Relaxed structures: Hf2GaSb3

In Hf2GaSb3, one Ga atom in 4 was replaced by Ge or Pb. All runs used one cell of 24 atoms, in which the atoms and the lattice relaxed.

Ge substituting for Ga in Hf2GaSb3 (P-4m2), 1 in 4, relaxed in r2SCAN (VASP):
{"group": "I-4m2", "cell": {"a": 7.824, "c": 17.316}, "sites": [["Ga", "2b", 0, 0, 0.5], ["Ga", "4f", 0, 0.5, 0.0004], ["Ge", "2a", 0, 0, 0], ["Hf", "8i", 0, 0.248, 0.8713], ["Hf", "8i", 0, 0.2503, 0.3697], ["Sb", "8g", 0.2475, 0.2475, 0.5], ["Sb", "8i", 0, 0.2495, 0.1928], ["Sb", "8i", 0, 0.2514, 0.6925]]}

Pb substituting for Ga in Hf2GaSb3 (P-4m2), 1 in 4, relaxed in r2SCAN (VASP):
{"group": "I-4m2", "cell": {"a": 7.912, "c": 17.359}, "sites": [["Ga", "2b", 0, 0, 0.5], ["Ga", "4f", 0, 0.5, 0.5003], ["Hf", "8i", 0, 0.2515, 0.3689], ["Hf", "8i", 0, 0.2577, 0.8685], ["Pb", "2a", 0, 0, 0], ["Sb", "8g", 0.2401, 0.2401, 0.5], ["Sb", "8i", 0, 0.2478, 0.6925], ["Sb", "8i", 0, 0.2486, 0.1916]]}

Pb substituting for Ga in Hf2GaSb3 (P-4m2), 1 in 4, relaxed in PBEsol (VASP):
{"group": "I-4m2", "cell": {"a": 7.852, "c": 17.183}, "sites": [["Ga", "2b", 0, 0, 0.5], ["Ga", "4f", 0, 0.5, 0.0002], ["Hf", "8i", 0, 0.2516, 0.369], ["Hf", "8i", 0, 0.2578, 0.869], ["Pb", "2a", 0, 0, 0], ["Sb", "8g", 0.2402, 0.2402, 0.5], ["Sb", "8i", 0, 0.2477, 0.6929], ["Sb", "8i", 0, 0.2483, 0.1919]]}
